Relaxed structures: Mg3ZnO4

The crystal structure of Mg3ZnO4 was changed from R-3m to Pm-3m or P4/mmm. The composition was held, and the atoms and the lattice relaxed within each structure's symmetry.

Mg3ZnO4 (Pm-3m), relaxed in LDA (Quantum ESPRESSO):
{"group": "Pm-3m", "cell": {"a": 4.178}, "sites": [["Mg", "3c", 0, 0.5, 0.5], ["O", "1b", 0.5, 0.5, 0.5], ["O", "3d", 0, 0, 0.5], ["Zn", "1a", 0, 0, 0]]}

Mg3ZnO4 (P4/mmm), relaxed in LDA (Quantum ESPRESSO):
{"group": "P4/mmm", "cell": {"a": 2.955, "c": 8.348}, "sites": [["Mg", "1b", 0, 0, 0.5], ["Mg", "2h", 0.5, 0.5, 0.2493], ["O", "1c", 0.5, 0.5, 0], ["O", "1d", 0.5, 0.5, 0.5], ["O", "2g", 0, 0, 0.2523], ["Zn", "1a", 0, 0, 0]]}
